Relaxed structures: IrNi3Se8

Sheets with different numbers of (0001) layers were taken from layered IrNi3Se8, stacked as in the bulk. Each sheet stands free in vacuum, and its atoms and in-plane lattice relaxed.

IrNi3Se8 (P-3m1), relaxed in rVV10:
{"group": "P-3m1", "cell": {"a": 7.334, "c": 5.052}, "sites": [["Ir", "1a", 0, 0, 0], ["Ni", "3e", 0, 0.5, 0], ["Se", "2d", "1/3", "2/3", 0.231], ["Se", "6i", 0.1695, 0.339, 0.7453]]}

IrNi3Se8 (P-3m1), relaxed in r2SCAN+rVV10:
{"group": "P-3m1", "cell": {"a": 7.18, "c": 5.002}, "sites": [["Ir", "1a", 0, 0, 0], ["Ni", "3e", 0, 0.5, 0], ["Se", "2d", "1/3", "2/3", 0.23], ["Se", "6i", 0.1701, 0.3402, 0.7489]]}

A sheet of IrNi3Se8 (P-3m1), 1 layer, relaxed in r2SCAN+D3(BJ):
12
Lattice="6.9897 0 0 -3.4949 6.0533 0 0 0 15.5734" pbc="T T F"
Se 3.495 2.018 6.531
Se 0 2.081 6.468
Se -1.693 5.013 6.468
Se 1.693 5.013 6.468
Ir 0 0 7.787
Ni 3.495 0 7.787
Ni -1.747 3.027 7.787
Ni 1.747 3.027 7.787
Se 0 4.036 9.043
Se 1.802 1.04 9.105
Se 5.188 1.04 9.105
Se 3.495 3.973 9.105

A sheet of IrNi3Se8 (P-3m1), 1 layer, relaxed in rVV10:
12
Lattice="7.1359 0 0 -3.568 6.1799 0 0 0 15.5734" pbc="T T F"
Se 0 2.123 6.448
Se -1.729 5.118 6.448
Se 1.729 5.118 6.448
Se 3.568 2.06 6.511
Ir 0 0 7.787
Ni 3.568 0 7.787
Ni -1.784 3.09 7.787
Ni 1.784 3.09 7.787
Se 1.839 1.062 9.125
Se 5.297 1.062 9.125
Se 0 4.12 9.062
Se 3.568 4.057 9.125

A sheet of IrNi3Se8 (P-3m1), 1 layer, relaxed in r2SCAN+rVV10:
12
Lattice="6.9858 0 0 -3.4929 6.0499 0 0 0 15.5734" pbc="T T F"
Se 3.493 2.017 6.531
Se 0 2.08 6.469
Se -1.692 5.01 6.469
Se 1.692 5.01 6.469
Ir 0 0 7.787
Ni 3.493 0 7.787
Ni -1.746 3.025 7.787
Ni 1.746 3.025 7.787
Se 0 4.033 9.042
Se 1.801 1.04 9.105
Se 5.185 1.04 9.105
Se 3.493 3.97 9.105

A sheet of IrNi3Se8 (P-3m1), 2 layers, relaxed in r2SCAN+D3(BJ):
24
Lattice="7.1189 0 0 -3.5595 6.1652 0 0 0 20.6245" pbc="T T F"
Se 0 2.112 6.545
Se -1.731 5.109 6.545
Se 1.731 5.109 6.545
Se 3.559 2.055 6.589
Ir 0 0 7.831
Ni 3.559 0.001 7.816
Ni -1.78 3.082 7.816
Ni 1.78 3.082 7.816
Se 0 4.11 8.961
Se 1.824 1.053 9.079
Se 5.295 1.053 9.079
Se 3.559 4.059 9.079
Se 0 2.106 11.546
Se -1.736 5.112 11.546
Se 1.736 5.112 11.546
Se 3.559 2.055 11.664
Ir 0 0 12.793
Ni 3.559 -0.001 12.808
Ni -1.779 3.083 12.808
Ni 1.779 3.083 12.808
Se 0 4.11 14.035
Se 1.829 1.056 14.079
Se 5.29 1.056 14.079
Se 3.559 4.054 14.079

A sheet of IrNi3Se8 (P-3m1), 2 layers, relaxed in rVV10:
24
Lattice="7.2701 0 0 -3.635 6.2961 0 0 0 20.6245" pbc="T T F"
Se 3.635 2.099 6.529
Se 0 2.155 6.48
Se -1.769 5.219 6.48
Se 1.769 5.219 6.48
Ir 0 0 7.782
Ni -1.816 3.149 7.778
Ni 1.816 3.149 7.778
Ni 0 6.294 7.778
Se 0 4.197 8.947
Se 1.859 1.073 9.065
Se 5.411 1.073 9.065
Se 3.635 4.15 9.065
Se 0 2.146 11.56
Se -1.776 5.223 11.56
Se 1.776 5.223 11.56
Se 3.635 2.099 11.678
Ir 0 0 12.842
Ni 3.635 0.002 12.847
Ni 1.819 3.147 12.847
Ni 5.451 3.147 12.847
Se 1.866 1.077 14.144
Se 5.404 1.077 14.144
Se 3.635 4.141 14.144
Se 0 4.197 14.095

A sheet of IrNi3Se8 (P-3m1), 2 layers, relaxed in r2SCAN+rVV10:
24
Lattice="7.1216 0 0 -3.5608 6.1674 0 0 0 20.6245" pbc="T T F"
Se 0 2.112 6.54
Se -1.732 5.112 6.54
Se 1.732 5.112 6.54
Se 3.561 2.056 6.583
Ir 0 0 7.828
Ni 3.561 0.001 7.81
Ni -1.781 3.083 7.81
Ni 1.781 3.083 7.81
Se 0 4.112 8.956
Se 1.825 1.053 9.074
Se 5.297 1.053 9.074
Se 3.561 4.061 9.074
Se 0 2.107 11.55
Se -1.736 5.114 11.55
Se 1.736 5.114 11.55
Se 3.561 2.056 11.669
Ir 0 0 12.797
Ni 3.561 -0.001 12.814
Ni -1.78 3.084 12.814
Ni 1.78 3.084 12.814
Se 0 4.112 14.041
Se 1.829 1.056 14.085
Se 5.293 1.056 14.085
Se 3.561 4.056 14.085

A sheet of IrNi3Se8 (P-3m1), 3 layers, relaxed in r2SCAN+D3(BJ):
36
Lattice="7.1428 0 0 -3.5714 6.1858 0 0 0 25.6756" pbc="T T F"
Se 0 2.117 6.585
Se 3.571 2.062 6.625
Se -1.738 5.127 6.585
Se 1.738 5.127 6.585
Ni 3.571 0 7.847
Ni -1.785 3.093 7.847
Ni 1.785 3.093 7.847
Ir 0 0 7.868
Se 0 4.124 8.98
Se 1.831 1.057 9.1
Se 5.312 1.057 9.1
Se 3.571 4.072 9.1
Se 0 2.107 11.576
Se -1.747 5.132 11.576
Se 1.747 5.132 11.576
Se 3.571 2.062 11.675
Ir 0 0 12.838
Ni 3.571 0 12.838
Ni -1.786 3.093 12.838
Ni 1.786 3.093 12.838
Se 0 4.124 14
Se 1.825 1.054 14.099
Se 5.318 1.054 14.099
Se 3.571 4.079 14.099
Se 0 2.114 16.576
Se -1.741 5.129 16.576
Se 1.741 5.129 16.576
Se 3.571 2.062 16.696
Ir 0 0 17.808
Ni 3.571 0 17.829
Ni -1.786 3.093 17.829
Ni 1.786 3.093 17.829
Se 1.834 1.059 19.091
Se 5.309 1.059 19.091
Se 0 4.124 19.05
Se 3.571 4.069 19.091

A sheet of IrNi3Se8 (P-3m1), 3 layers, relaxed in rVV10:
36
Lattice="7.2971 0 0 -3.6486 6.3195 0 0 0 25.6756" pbc="T T F"
Se 3.649 2.106 6.53
Se 0 2.162 6.479
Se -1.776 5.238 6.479
Se 1.776 5.238 6.479
Ir 0 0 7.772
Ni -1.821 3.162 7.768
Ni 1.821 3.162 7.768
Ni 0 6.315 7.768
Se 0 4.213 8.927
Se 1.866 1.077 9.044
Se 5.431 1.077 9.044
Se 3.649 4.165 9.044
Se 0 2.147 11.546
Se -1.79 5.246 11.546
Se 1.79 5.246 11.546
Se 3.649 2.106 11.654
Ir 0 0 12.838
Ni 3.649 0 12.838
Ni -1.824 3.16 12.838
Ni 1.824 3.16 12.838
Se 0 4.213 14.021
Se 1.859 1.073 14.13
Se 5.438 1.073 14.13
Se 3.649 4.173 14.13
Se 0 2.154 16.632
Se -1.783 5.242 16.632
Se 1.783 5.242 16.632
Se 3.649 2.106 16.748
Ir 0 0 17.904
Ni 3.649 0.004 17.907
Ni 1.828 3.158 17.907
Ni 5.469 3.158 17.907
Se 0 4.213 19.146
Se 1.873 1.081 19.197
Se 5.424 1.081 19.197
Se 3.649 4.157 19.197

A sheet of IrNi3Se8 (P-3m1), 3 layers, relaxed in r2SCAN+rVV10:
36
Lattice="7.1462 0 0 -3.5731 6.1888 0 0 0 25.6756" pbc="T T F"
Se 0 2.118 6.569
Se 3.573 2.063 6.609
Se -1.739 5.13 6.569
Se 1.739 5.13 6.569
Ni 3.573 0 7.83
Ni -1.786 3.095 7.83
Ni 1.786 3.095 7.83
Ir 0 0 7.853
Se 0 4.126 8.964
Se 1.832 1.058 9.084
Se 5.314 1.058 9.084
Se 3.573 4.074 9.084
Se 0 2.108 11.574
Se -1.748 5.135 11.574
Se 1.748 5.135 11.574
Se 3.573 2.063 11.673
Ir 0 0 12.838
Ni 3.573 0 12.838
Ni -1.787 3.094 12.838
Ni 1.787 3.094 12.838
Se 0 4.126 14.002
Se 1.826 1.054 14.101
Se 5.321 1.054 14.101
Se 3.573 4.081 14.101
Se 0 2.115 16.592
Se -1.741 5.131 16.592
Se 1.741 5.131 16.592
Se 3.573 2.063 16.712
Ir 0 0 17.823
Ni 3.573 0 17.845
Ni -1.787 3.094 17.845
Ni 1.787 3.094 17.845
Se 1.834 1.059 19.107
Se 5.312 1.059 19.107
Se 0 4.126 19.066
Se 3.573 4.071 19.107
